Relaxed structures: Nb5Ni4P4

In Nb5Ni4P4, one P atom in 8 was replaced by As or Sb. All runs used one cell of 26 atoms, in which the atoms and the lattice relaxed.

Nb5Ni4P4 (P-1), relaxed in r2SCAN:
{"group": "P-1", "cell": {"a": 3.511, "b": 7.237, "c": 7.237, "alpha": 86.63, "beta": 75.97, "gamma": 75.96}, "sites": [["Nb", "1a", 0, 0, 0], ["Nb", "2i", 0.3054, 0.3255, 0.0636], ["Nb", "2i", 0.3689, 0.9363, 0.3255], ["Ni", "2i", 0.1096, 0.3058, 0.4748], ["Ni", "2i", 0.4156, 0.4748, 0.6942], ["P", "2i", 0.055, 0.6842, 0.2056], ["P", "2i", 0.2609, 0.7944, 0.6842]]}

Nb5Ni4P4 (P-1), relaxed in PBEsol:
{"group": "P-1", "cell": {"a": 3.494, "b": 7.195, "c": 7.196, "alpha": 86.62, "beta": 75.95, "gamma": 75.95}, "sites": [["Nb", "1a", 0, 0, 0], ["Nb", "2i", 0.305, 0.0643, 0.3257], ["Nb", "2i", 0.3693, 0.3257, 0.9357], ["Ni", "2i", 0.1094, 0.4749, 0.3062], ["Ni", "2i", 0.4158, 0.6938, 0.4749], ["P", "2i", 0.0556, 0.204, 0.6848], ["P", "2i", 0.2597, 0.6848, 0.796]]}

Nb5Ni4P4 (P-1), relaxed in r2SCAN+rVV10:
{"group": "P-1", "cell": {"a": 3.504, "b": 7.22, "c": 7.22, "alpha": 86.62, "beta": 75.96, "gamma": 75.96}, "sites": [["Nb", "1a", 0, 0, 0], ["Nb", "2i", 0.3052, 0.3257, 0.0637], ["Nb", "2i", 0.3689, 0.9363, 0.3257], ["Ni", "2i", 0.1093, 0.3064, 0.4747], ["Ni", "2i", 0.416, 0.4747, 0.6935], ["P", "2i", 0.0551, 0.6842, 0.2056], ["P", "2i", 0.2609, 0.7944, 0.6841]]}

Nb5Ni4P4 (P-1), relaxed in HSE06:
{"group": "P-1", "cell": {"a": 3.501, "b": 7.206, "c": 7.207, "alpha": 86.62, "beta": 75.95, "gamma": 75.95}, "sites": [["Nb", "1a", 0, 0, 0], ["Nb", "2i", 0.3057, 0.3247, 0.0639], ["Nb", "2i", 0.3693, 0.9361, 0.3248], ["Ni", "2i", 0.1108, 0.3036, 0.4746], ["Ni", "2i", 0.4146, 0.4746, 0.6964], ["P", "2i", 0.0551, 0.6842, 0.2055], ["P", "2i", 0.2608, 0.7945, 0.6842]]}

As substituting for P in Nb5Ni4P4 (P-1), 1 in 8, relaxed in r2SCAN:
26
Lattice="0 0.0001 7.0578 -4.9845 -4.9833 -1.7645 4.9765 -4.9753 -1.7645" pbc="T T T"
Ni -0.8 -6.114 -1.769
P 2.364 -5.525 -1.763
Nb 4.95 -4.979 -1.763
Nb 1.275 -8.002 -1.722
P -0.574 -7.362 0.005
Nb -3.061 -6.303 0.029
Ni 1.086 -5.809 0.004
Nb 3.032 -3.674 -0.002
P 0.556 -2.582 0.001
Ni -1.049 -4.124 0.065
Nb 1.273 -8.004 1.722
Ni -0.846 -6.083 1.766
P 2.377 -5.526 1.763
Nb 4.969 -4.974 1.763
P -2.394 -4.438 1.764
Ni 0.858 -3.88 1.764
Nb -1.313 -1.931 1.765
P -0.553 -7.374 3.521
Nb -3.052 -6.309 3.501
Ni 1.095 -5.836 3.524
Ni -1.055 -4.136 3.464
Nb 3.029 -3.672 3.53
P 0.539 -2.598 3.529
As -2.385 -4.421 5.295
Ni 0.83 -3.886 5.295
Nb -1.293 -1.911 5.294

As substituting for P in Nb5Ni4P4 (P-1), 1 in 8, relaxed in PBEsol:
26
Lattice="-0.0001 0.0002 7.0215 -4.9552 -4.9537 -1.7555 4.9479 -4.9463 -1.7556" pbc="T T T"
Ni -0.798 -6.072 -1.76
P 2.363 -5.498 -1.754
Nb 4.921 -4.95 -1.754
Nb 1.267 -7.952 -1.712
P -0.576 -7.329 0.005
Nb -3.038 -6.263 0.029
Ni 1.077 -5.772 0.004
Nb 3.011 -3.654 -0.002
P 0.558 -2.555 0.001
Ni -1.042 -4.103 0.062
Nb 1.265 -7.953 1.712
Ni -0.839 -6.045 1.757
P 2.375 -5.498 1.753
Nb 4.94 -4.944 1.753
P -2.391 -4.408 1.754
Ni 0.851 -3.859 1.755
Nb -1.303 -1.924 1.756
Ni -1.047 -4.115 3.45
P -0.555 -7.343 3.504
Nb -3.03 -6.268 3.483
Ni 1.087 -5.801 3.506
Nb 3.008 -3.654 3.512
P 0.541 -2.571 3.511
As -2.384 -4.389 5.268
Ni 0.825 -3.866 5.268
Nb -1.283 -1.904 5.266

As substituting for P in Nb5Ni4P4 (P-1), 1 in 8, relaxed in r2SCAN+rVV10:
26
Lattice="0 0.0001 7.0403 -4.9726 -4.9712 -1.7601 4.965 -4.9636 -1.7602" pbc="T T T"
Ni -0.795 -6.095 -1.764
P 2.36 -5.512 -1.759
Nb 4.939 -4.967 -1.758
Nb 1.274 -7.982 -1.718
P -0.572 -7.345 0.005
Nb -3.052 -6.288 0.029
Ni 1.081 -5.792 0.004
Nb 3.024 -3.664 -0.002
P 0.555 -2.575 0.001
Ni -1.044 -4.119 0.064
Nb 1.272 -7.984 1.718
Ni -0.84 -6.066 1.762
P 2.372 -5.513 1.758
Nb 4.957 -4.962 1.758
P -2.389 -4.428 1.759
Ni 0.853 -3.873 1.76
Nb -1.311 -1.928 1.76
P -0.552 -7.357 3.513
Nb -3.044 -6.294 3.493
Ni 1.09 -5.819 3.515
Ni -1.05 -4.13 3.457
Nb 3.02 -3.663 3.521
P 0.538 -2.591 3.521
As -2.38 -4.41 5.282
Ni 0.825 -3.88 5.282
Nb -1.291 -1.908 5.281

As substituting for P in Nb5Ni4P4 (P-1), 1 in 8, relaxed in HSE06:
26
Lattice="-0.0001 -0.0003 7.0344 -4.9613 -4.9632 -1.7583 4.9543 -4.9562 -1.7585" pbc="T T T"
Ni -0.808 -6.101 -1.762
P 2.355 -5.504 -1.757
Nb 4.929 -4.96 -1.757
Nb 1.265 -7.976 -1.72
P -0.57 -7.337 0.006
Nb -3.046 -6.271 0.027
Ni 1.094 -5.799 0.004
Nb 3.02 -3.664 -0.003
P 0.554 -2.571 0.002
Ni -1.058 -4.097 0.066
Nb 1.264 -7.978 1.721
Ni -0.854 -6.073 1.76
P 2.368 -5.505 1.757
Nb 4.947 -4.955 1.757
P -2.386 -4.42 1.758
Ni 0.866 -3.853 1.759
Nb -1.301 -1.919 1.758
P -0.552 -7.347 3.51
Nb -3.039 -6.277 3.493
Ni 1.103 -5.824 3.512
Ni -1.063 -4.106 3.452
Nb 3.017 -3.664 3.519
P 0.539 -2.584 3.517
As -2.371 -4.403 5.277
Ni 0.834 -3.86 5.277
Nb -1.282 -1.902 5.277

Sb substituting for P in Nb5Ni4P4 (P-1), 1 in 8, relaxed in r2SCAN:
26
Lattice="-0.0007 0.0033 7.1223 -5.0107 -5.0321 -1.7824 4.9963 -5.0173 -1.7834" pbc="T T T"
Ni -0.743 -6.258 -1.799
P 2.339 -5.567 -1.779
Nb 4.936 -5.025 -1.772
Nb 1.249 -8.054 -1.676
P -0.616 -7.442 0.012
Ni 1.075 -5.839 0.008
Nb 3.031 -3.711 -0.013
P 0.574 -2.574 0.004
Nb -3.096 -6.386 0.073
Ni -0.988 -4.133 0.185
Nb 1.237 -8.049 1.672
Ni -0.86 -6.163 1.778
P 2.377 -5.574 1.772
Nb 4.973 -5.009 1.771
P -2.436 -4.493 1.778
Ni 0.906 -3.898 1.778
Nb -1.34 -1.931 1.78
Ni -0.998 -4.172 3.373
P -0.557 -7.468 3.532
Nb -3.074 -6.405 3.488
Ni 1.101 -5.908 3.544
Nb 3.018 -3.703 3.567
P 0.526 -2.612 3.559
Sb -2.335 -4.441 5.342
Ni 0.792 -3.917 5.345
Nb -1.279 -1.853 5.349

Sb substituting for P in Nb5Ni4P4 (P-1), 1 in 8, relaxed in PBEsol:
26
Lattice="-0.0012 0.0037 7.0863 -4.9828 -4.9999 -1.7733 4.9679 -4.9843 -1.775" pbc="T T T"
Ni -0.743 -6.206 -1.792
P 2.339 -5.538 -1.77
Nb 4.905 -4.992 -1.763
Nb 1.24 -7.995 -1.663
P -0.621 -7.4 0.009
Ni 1.065 -5.794 0.008
Nb 3.01 -3.687 -0.012
P 0.575 -2.547 0.003
Nb -3.075 -6.343 0.075
Ni -0.982 -4.112 0.177
Nb 1.229 -7.99 1.657
Ni -0.852 -6.12 1.77
P 2.376 -5.542 1.762
Nb 4.944 -4.976 1.761
P -2.431 -4.46 1.769
Ni 0.897 -3.874 1.769
Nb -1.328 -1.924 1.773
Ni -0.992 -4.155 3.365
P -0.558 -7.431 3.516
Nb -3.054 -6.362 3.467
Ni 1.093 -5.869 3.525
Nb 2.999 -3.683 3.548
P 0.526 -2.587 3.542
Sb -2.343 -4.406 5.316
Ni 0.791 -3.895 5.317
Nb -1.268 -1.847 5.319

Sb substituting for P in Nb5Ni4P4 (P-1), 1 in 8, relaxed in r2SCAN+rVV10:
26
Lattice="-0.0008 0.0035 7.105 -4.9979 -5.0182 -1.7782 4.9848 -5.0047 -1.7792" pbc="T T T"
Ni -0.737 -6.235 -1.795
P 2.334 -5.553 -1.774
Nb 4.925 -5.012 -1.768
Nb 1.248 -8.031 -1.673
P -0.614 -7.421 0.011
Ni 1.07 -5.82 0.009
Nb 3.023 -3.699 -0.013
P 0.573 -2.568 0.003
Nb -3.087 -6.369 0.072
Ni -0.982 -4.128 0.182
Nb 1.236 -8.026 1.668
Ni -0.854 -6.144 1.774
P 2.373 -5.559 1.768
Nb 4.962 -4.996 1.767
P -2.429 -4.48 1.774
Ni 0.901 -3.891 1.774
Nb -1.336 -1.928 1.776
Ni -0.993 -4.168 3.367
P -0.555 -7.447 3.524
Nb -3.065 -6.388 3.48
Ni 1.096 -5.888 3.534
Nb 3.01 -3.693 3.559
P 0.525 -2.606 3.551
Sb -2.33 -4.428 5.329
Ni 0.786 -3.911 5.332
Nb -1.277 -1.85 5.335

Sb substituting for P in Nb5Ni4P4 (P-1), 1 in 8, relaxed in HSE06:
26
Lattice="-0.0005 0.0023 7.0982 -4.9846 -5.014 -1.7758 4.9709 -5 -1.7765" pbc="T T T"
Ni -0.752 -6.248 -1.789
P 2.326 -5.548 -1.772
Nb 4.913 -5.009 -1.765
Nb 1.237 -8.034 -1.678
P -0.609 -7.422 0.014
Ni 1.082 -5.834 0.008
Nb 3.016 -3.7 -0.013
P 0.571 -2.566 0.005
Nb -3.079 -6.357 0.067
Ni -0.998 -4.106 0.185
Nb 1.228 -8.029 1.675
Ni -0.869 -6.157 1.774
P 2.364 -5.554 1.768
Nb 4.949 -4.993 1.766
P -2.425 -4.477 1.772
Ni 0.913 -3.872 1.773
Nb -1.327 -1.916 1.773
Ni -1.007 -4.137 3.362
P -0.556 -7.446 3.522
Nb -3.059 -6.377 3.483
Ni 1.107 -5.901 3.534
P 0.529 -2.598 3.547
Nb 3.004 -3.695 3.558
Sb -2.312 -4.426 5.323
Ni 0.791 -3.893 5.326
Nb -1.266 -1.847 5.331
